Relaxed structures: MgGeN2

A uniaxial stress strained MgGeN2 along [0001]. Positive strain is tensile. Indices refer to the conventional cell of the ordered crystal (R-3m). The atoms and the rest of the lattice relaxed, so that the only stress is the imposed one.

MgGeN2 (R-3m), -1.6% uniaxial strain along [0001], relaxed in PBE (VASP):
{"group": "R-3m", "cell": {"a": 2.997, "c": 14.793}, "sites": [["Ge", "3a", 0, 0, 0], ["Mg", "3b", 0, 0, 0.5], ["N", "6c", 0, 0, 0.2582]]}

MgGeN2 (R-3m), -0.8% uniaxial strain along [0001], relaxed in PBE (VASP):
{"group": "R-3m", "cell": {"a": 2.994, "c": 14.913}, "sites": [["Ge", "3a", 0, 0, 0], ["Mg", "3b", 0, 0, 0.5], ["N", "6c", 0, 0, 0.2585]]}

MgGeN2 (R-3m), +0.8% uniaxial strain along [0001], relaxed in PBE (VASP):
{"group": "R-3m", "cell": {"a": 2.99, "c": 15.154}, "sites": [["Ge", "3a", 0, 0, 0], ["Mg", "3b", 0, 0, 0.5], ["N", "6c", 0, 0, 0.2589]]}

MgGeN2 (R-3m), +1.6% uniaxial strain along [0001], relaxed in PBE (VASP):
{"group": "R-3m", "cell": {"a": 2.988, "c": 15.274}, "sites": [["Ge", "3a", 0, 0, 0], ["Mg", "3b", 0, 0, 0.5], ["N", "6c", 0, 0, 0.2592]]}

MgGeN2 (R-3m), +1.6% uniaxial strain along [0001], other dimensions held, relaxed in PBE (VASP):
{"group": "R-3m", "cell": {"a": 2.992, "c": 15.274}, "sites": [["Ge", "3a", 0, 0, 0], ["Mg", "3b", 0, 0, 0.5], ["N", "6c", 0, 0, 0.2592]]}
